Relaxed structures: PdCuP

The amount of S in PdCuP was varied, by putting it in place of one P atom (9-fold site) in cells of 27 and 18 atoms. In each cell the atoms and the lattice relaxed.

PdCuP (P-62m), relaxed in r2SCAN (VASP):
{"group": "P-62m", "cell": {"a": 6.091, "c": 3.795}, "sites": [["Cu", "3f", 0, 0.7496, 0], ["P", "1b", 0, 0, 0.5], ["P", "2c", "1/3", "2/3", 0], ["Pd", "3g", 0, 0.4021, 0.5]]}

PdCuP (P-62m), relaxed in PBE (SIESTA):
{"group": "P-62m", "cell": {"a": 6.155, "c": 3.824}, "sites": [["Cu", "3f", 0, 0.7511, 0], ["P", "1b", 0, 0, 0.5], ["P", "2c", "1/3", "2/3", 0], ["Pd", "3g", 0, 0.4069, 0.5]]}

S substituting for P (9-fold site) in PdCuP (P-62m), 11.1% S, relaxed in r2SCAN (VASP):
{"group": "R3m", "cell": {"a": 10.838, "c": 10.948}, "sites": [["Cu", "9b", 0.0807, 0.1615, 0.3232], ["Cu", "9b", 0.0847, 0.1695, 0.6781], ["Cu", "9b", 0.0931, 0.1862, 0.011], ["P", "3a", 0, 0, 0.1589], ["P", "3a", 0, 0, 0.5025], ["P", "18c", 0.0005, 0.3327, 0.6625], ["Pd", "9b", 0.1813, 0.3625, 0.4827], ["Pd", "9b", 0.2001, 0.4002, 0.8289], ["Pd", "9b", 0.2057, 0.4114, 0.1819], ["S", "3a", 0, 0, 0.8464]]}

S substituting for P (9-fold site) in PdCuP (P-62m), 11.1% S, relaxed in PBEsol (VASP):
{"group": "R3m", "cell": {"a": 10.592, "c": 11.076}, "sites": [["Cu", "9b", 0.0827, 0.1653, 0.3313], ["Cu", "9b", 0.0848, 0.1695, 0.6657], ["Cu", "9b", 0.0859, 0.1717, 0.0073], ["P", "3a", 0, 0, 0.166], ["P", "3a", 0, 0, 0.5015], ["P", "18c", 0.0002, 0.3328, 0.999], ["Pd", "9b", 0.1916, 0.3833, 0.4913], ["Pd", "9b", 0.1986, 0.3972, 0.8334], ["Pd", "9b", 0.2006, 0.4012, 0.1713], ["S", "3a", 0, 0, 0.8377]]}

S substituting for P (9-fold site) in PdCuP (P-62m), 11.1% S, relaxed in PBE (SIESTA):
{"group": "R3m", "cell": {"a": 10.803, "c": 11.249}, "sites": [["Cu", "9b", 0.0826, 0.1651, 0.3315], ["Cu", "9b", 0.0849, 0.1698, 0.6657], ["Cu", "9b", 0.0858, 0.1715, 0.0064], ["P", "3a", 0, 0, 0.1656], ["P", "3a", 0, 0, 0.5017], ["P", "18c", 0.0003, 0.334, 0.6658], ["Pd", "9b", 0.1912, 0.3824, 0.4918], ["Pd", "9b", 0.1985, 0.397, 0.8335], ["Pd", "9b", 0.2001, 0.4002, 0.1714], ["S", "3a", 0, 0, 0.8371]]}

S substituting for P (9-fold site) in PdCuP (P-62m), 16.7% S, relaxed in r2SCAN (VASP):
{"group": "P-62m", "cell": {"a": 6.215, "c": 7.389}, "sites": [["Cu", "6i", 0, 0.7399, 0.2618], ["P", "1b", 0, 0, 0.5], ["P", "4h", "1/3", "2/3", 0.2441], ["Pd", "3f", 0, 0.4363, 0], ["Pd", "3g", 0, 0.387, 0.5], ["S", "1a", 0, 0, 0]]}

S substituting for P (9-fold site) in PdCuP (P-62m), 16.7% S, relaxed in PBEsol (VASP):
{"group": "P-62m", "cell": {"a": 6.148, "c": 7.332}, "sites": [["Cu", "6i", 0, 0.7434, 0.2597], ["P", "1b", 0, 0, 0.5], ["P", "4h", "1/3", "2/3", 0.2457], ["Pd", "3f", 0, 0.4296, 0], ["Pd", "3g", 0, 0.3934, 0.5], ["S", "1a", 0, 0, 0]]}

S substituting for P (9-fold site) in PdCuP (P-62m), 16.7% S, relaxed in PBE (SIESTA):
{"group": "P-62m", "cell": {"a": 6.271, "c": 7.442}, "sites": [["Cu", "6i", 0, 0.7436, 0.2591], ["P", "1b", 0, 0, 0.5], ["P", "4h", "1/3", "2/3", 0.2463], ["Pd", "3f", 0, 0.4283, 0], ["Pd", "3g", 0, 0.3954, 0.5], ["S", "1a", 0, 0, 0]]}
